Crystal record: Rb2KPdF6 (I4/m)

The starting structure is a calculated one from the Alexandria database (agm002269917).

Method
r2SCAN: meta-GGA DFT, gave the structure
HSE06: hybrid DFT, relaxed for itself
PBEsol: plane-wave DFT, relaxed for itself

Computing times, on virtual CPUs of a shared AMD EPYC server
Method | k-points | One run
r2SCAN | 7×7×7 | 62 s on 1 CPU
PBEsol | 7×7×7 | 33 s on 1 CPU
r2SCAN (second run) | 7×7×7 | 31 s on 1 CPU
HSE06 | 7×7×7 | 35 s on 8 CPUs
One run is the wall time to compute the 10-atom cell from scratch, at fixed geometry with those k-points, plus any analysis of its bands, orbitals and charges, which differs between methods.

HSE06 tends to make a metal's bands too wide and its moments too large, so a GGA is often nearer to measurement. The density of states is a broadened average over interpolated bands, and can be 20% or more from the value at the Fermi level itself.

Structure
data_Rb2KPdF6
_symmetry_space_group_name_H-M 'I4/m'
_symmetry_Int_Tables_number 87
_cell_length_a 6.161
_cell_length_b 6.161
_cell_length_c 9.437
_cell_angle_alpha 90
_cell_angle_beta 90
_cell_angle_gamma 90
loop_
_atom_site_label
_atom_site_fract_x
_atom_site_fract_y
_atom_site_fract_z
F1 0 0 0.2676
F2 0.2219 0.3447 0
K1 0 0 0
Rb1 0 0.5 0.25
Pd1 0 0 0.5

Properties
Property | r2SCAN | HSE06 | PBEsol
Formation energy (eV/atom) | −2.433 | −2.273 | −2.220
Volume per atom (Å³) | 17.91 | 18.37 | 17.79
Bulk modulus (GPa) | n/a | n/a | 36
Density of states within 0.4 eV of E_F (states/eV per atom) | 0.29 | 0.28 | 0.30
Shear modulus (GPa) | n/a | n/a | 12
Debye temperature from elasticity (K) | n/a | n/a | 220

It has no band gap in r2SCAN, and the states at the Fermi level are mainly Pd d and F p. It has none in HSE06 either. PBEsol+DMFT in the program w2dynamics has no result, as its self-consistent loop didn't settle.

Stability
At 0 K, r2SCAN finds no imaginary vibration at the zone centre, though the machine-learned potential PET-MAD-S 1.6 finds it unstable, with imaginary vibration in a supercell of 80 atoms (down to 28i cm⁻¹).